Relaxed structures: PbTiO3

A uniaxial stress strained PbTiO3 along [100]. Positive strain is tensile. The atoms and the rest of the lattice relaxed, so that the only stress is the imposed one.

PbTiO3 (P4mm), relaxed in MS-B86bl (VASP) (doubtful: it relaxed to a cell whose proportions differ from the given one's by over 8%):
{"group": "P4mm", "cell": {"a": 3.848, "c": 4.683}, "sites": [["O", "1b", 0.5, 0.5, 0.8545], ["O", "2c", 0, 0.5, 0.3734], ["Pb", "1a", 0, 0, 0.037], ["Ti", "1b", 0.5, 0.5, 0.4804]]}

PbTiO3 (P4mm), relaxed in LAK (VASP):
{"group": "P4mm", "cell": {"a": 3.861, "c": 4.679}, "sites": [["O", "1b", 0.5, 0.5, 0.8567], ["O", "2c", 0, 0.5, 0.3744], ["Pb", "1a", 0, 0, 0.0326], ["Ti", "1b", 0.5, 0.5, 0.4808]]}

PbTiO3 (P4mm), relaxed in AM05 (SIESTA):
{"group": "P4mm", "cell": {"a": 3.896, "c": 4.167}, "sites": [["O", "1b", 0.5, 0.5, 0.8907], ["O", "2c", 0, 0.5, 0.3878], ["Pb", "1a", 0, 0, 0.99], ["Ti", "1b", 0.5, 0.5, 0.4624]]}

PbTiO3 (P4mm), -1.2% uniaxial strain along [100], relaxed in r2SCAN (VASP) (doubtful: two programs disagree under PBEsol):
{"group": "Pmm2", "cell": {"a": 3.822, "b": 3.861, "c": 4.463}, "sites": [["O", "1b", 0, 0.5, 0.374], ["O", "1c", 0.5, 0, 0.3775], ["O", "1d", 0.5, 0.5, 0.8698], ["Pb", "1a", 0, 0, 0.0212], ["Ti", "1d", 0.5, 0.5, 0.4763]]}

PbTiO3 (P4mm), -1.2% uniaxial strain along [100], relaxed in PBEsol (Quantum ESPRESSO) (doubtful: two programs disagree under PBEsol):
{"group": "Pmm2", "cell": {"a": 3.817, "b": 3.854, "c": 4.359}, "sites": [["O", "1b", 0, 0.5, 0.3754], ["O", "1c", 0.5, 0, 0.379], ["O", "1d", 0.5, 0.5, 0.8762], ["Pb", "1a", 0, 0, 0.0152], ["Ti", "1d", 0.5, 0.5, 0.4731]]}

PbTiO3 (P4mm), -1.2% uniaxial strain along [100], relaxed in MS-B86bl (VASP):
{"group": "Pmm2", "cell": {"a": 3.801, "b": 3.853, "c": 4.752}, "sites": [["O", "1b", 0, 0.5, 0.3701], ["O", "1c", 0.5, 0, 0.375], ["O", "1d", 0.5, 0.5, 0.8514], ["Pb", "1a", 0, 0, 0.0394], ["Ti", "1d", 0.5, 0.5, 0.4828]]}

PbTiO3 (P4mm), -1.2% uniaxial strain along [100], relaxed in AM05 (SIESTA):
{"group": "Pmm2", "cell": {"a": 3.849, "b": 3.894, "c": 4.254}, "sites": [["O", "1b", 0, 0.5, 0.3826], ["O", "1c", 0.5, 0, 0.3865], ["O", "1d", 0.5, 0.5, 0.8848], ["Pb", "1a", 0, 0, 0.9974], ["Ti", "1d", 0.5, 0.5, 0.4674]]}

PbTiO3 (P4mm), -2.4% uniaxial strain along [100], relaxed in r2SCAN (VASP) (doubtful: two programs disagree under PBEsol):
{"group": "Pmm2", "cell": {"a": 3.776, "b": 3.862, "c": 4.546}, "sites": [["O", "1b", 0, 0.5, 0.37], ["O", "1c", 0.5, 0, 0.3787], ["O", "1d", 0.5, 0.5, 0.8653], ["Pb", "1a", 0, 0, 0.0253], ["Ti", "1d", 0.5, 0.5, 0.4795]]}

PbTiO3 (P4mm), -2.4% uniaxial strain along [100], relaxed in PBEsol (Quantum ESPRESSO) (doubtful: two programs disagree under PBEsol):
{"group": "Pmm2", "cell": {"a": 3.77, "b": 3.847, "c": 4.468}, "sites": [["O", "1b", 0, 0.5, 0.3709], ["O", "1c", 0.5, 0, 0.379], ["O", "1d", 0.5, 0.5, 0.8698], ["Pb", "1a", 0, 0, 0.0214], ["Ti", "1d", 0.5, 0.5, 0.4777]]}

PbTiO3 (P4mm), -2.4% uniaxial strain along [100], relaxed in MS-B86bl (VASP):
{"group": "Pmm2", "cell": {"a": 3.755, "b": 3.862, "c": 4.811}, "sites": [["O", "1b", 0, 0.5, 0.3665], ["O", "1c", 0.5, 0, 0.3772], ["O", "1d", 0.5, 0.5, 0.8489], ["Pb", "1a", 0, 0, 0.0413], ["Ti", "1d", 0.5, 0.5, 0.4849]]}

PbTiO3 (P4mm), -2.4% uniaxial strain along [100], relaxed in AM05 (SIESTA):
{"group": "Pmm2", "cell": {"a": 3.802, "b": 3.884, "c": 4.381}, "sites": [["O", "1b", 0, 0.5, 0.3767], ["O", "1c", 0.5, 0, 0.3851], ["O", "1d", 0.5, 0.5, 0.8765], ["Pb", "1a", 0, 0, 0.007], ["Ti", "1d", 0.5, 0.5, 0.4734]]}

PbTiO3 (P4mm), -3.6% uniaxial strain along [100], relaxed in r2SCAN (VASP) (doubtful: two programs disagree under PBEsol):
{"group": "Pmm2", "cell": {"a": 3.729, "b": 3.866, "c": 4.623}, "sites": [["O", "1b", 0, 0.5, 0.3658], ["O", "1c", 0.5, 0, 0.3806], ["O", "1d", 0.5, 0.5, 0.8613], ["Pb", "1a", 0, 0, 0.0288], ["Ti", "1d", 0.5, 0.5, 0.4822]]}

PbTiO3 (P4mm), -3.6% uniaxial strain along [100], relaxed in PBEsol (Quantum ESPRESSO) (doubtful: two programs disagree under PBEsol):
{"group": "Pmm2", "cell": {"a": 3.724, "b": 3.847, "c": 4.559}, "sites": [["O", "1b", 0, 0.5, 0.3663], ["O", "1c", 0.5, 0, 0.3804], ["O", "1d", 0.5, 0.5, 0.8649], ["Pb", "1a", 0, 0, 0.026], ["Ti", "1d", 0.5, 0.5, 0.4811]]}

PbTiO3 (P4mm), -3.6% uniaxial strain along [100], relaxed in MS-B86bl (VASP):
{"group": "Pmm2", "cell": {"a": 3.709, "b": 3.874, "c": 4.858}, "sites": [["O", "1b", 0, 0.5, 0.3623], ["O", "1c", 0.5, 0, 0.3803], ["O", "1d", 0.5, 0.5, 0.847], ["Pb", "1a", 0, 0, 0.0428], ["Ti", "1d", 0.5, 0.5, 0.4864]]}

PbTiO3 (P4mm), -3.6% uniaxial strain along [100], relaxed in LAK (VASP):
{"group": "Pmm2", "cell": {"a": 3.721, "b": 3.886, "c": 4.86}, "sites": [["O", "1b", 0, 0.5, 0.3635], ["O", "1c", 0.5, 0, 0.3809], ["O", "1d", 0.5, 0.5, 0.8487], ["Pb", "1a", 0, 0, 0.0389], ["Ti", "1d", 0.5, 0.5, 0.4867]]}

PbTiO3 (P4mm), -3.6% uniaxial strain along [100], relaxed in AM05 (SIESTA):
{"group": "Pmm2", "cell": {"a": 3.755, "b": 3.87, "c": 4.532}, "sites": [["O", "1b", 0, 0.5, 0.3709], ["O", "1c", 0.5, 0, 0.3841], ["O", "1d", 0.5, 0.5, 0.8673], ["Pb", "1a", 0, 0, 0.0173], ["Ti", "1d", 0.5, 0.5, 0.4792]]}

PbTiO3 (P4mm), -3.6% uniaxial strain along [100], other dimensions held, relaxed in r2SCAN (VASP) (doubtful: two programs disagree under PBEsol):
{"group": "Pmm2", "cell": {"a": 3.729, "b": 3.868, "c": 4.355}, "sites": [["O", "1b", 0, 0.5, 0.3704], ["O", "1c", 0.5, 0, 0.3857], ["O", "1d", 0.5, 0.5, 0.8806], ["Pb", "1a", 0, 0, 0.0077], ["Ti", "1d", 0.5, 0.5, 0.4745]]}

PbTiO3 (P4mm), -3.6% uniaxial strain along [100], other dimensions held, relaxed in PBEsol (Quantum ESPRESSO) (doubtful: two programs disagree under PBEsol):
{"group": "Pmm2", "cell": {"a": 3.724, "b": 3.863, "c": 4.25}, "sites": [["O", "1b", 0, 0.5, 0.3721], ["O", "1c", 0.5, 0, 0.3878], ["O", "1d", 0.5, 0.5, 0.8877], ["Pb", "1a", 0, 0, 0.0004], ["Ti", "1d", 0.5, 0.5, 0.4708]]}

PbTiO3 (P4mm), -3.6% uniaxial strain along [100], other dimensions held, relaxed in MS-B86bl (VASP):
{"group": "Pmm2", "cell": {"a": 3.709, "b": 3.847, "c": 4.685}, "sites": [["O", "1b", 0, 0.5, 0.3649], ["O", "1c", 0.5, 0, 0.3815], ["O", "1d", 0.5, 0.5, 0.8598], ["Pb", "1a", 0, 0, 0.0288], ["Ti", "1d", 0.5, 0.5, 0.4838]]}

PbTiO3 (P4mm), -3.6% uniaxial strain along [100], other dimensions held, relaxed in AM05 (SIESTA):
{"group": "Pmm2", "cell": {"a": 3.755, "b": 3.896, "c": 4.168}, "sites": [["O", "1b", 0, 0.5, 0.3811], ["O", "1c", 0.5, 0, 0.3961], ["O", "1d", 0.5, 0.5, 0.8953], ["Pb", "1a", 0, 0, 0.9816], ["Ti", "1d", 0.5, 0.5, 0.4647]]}
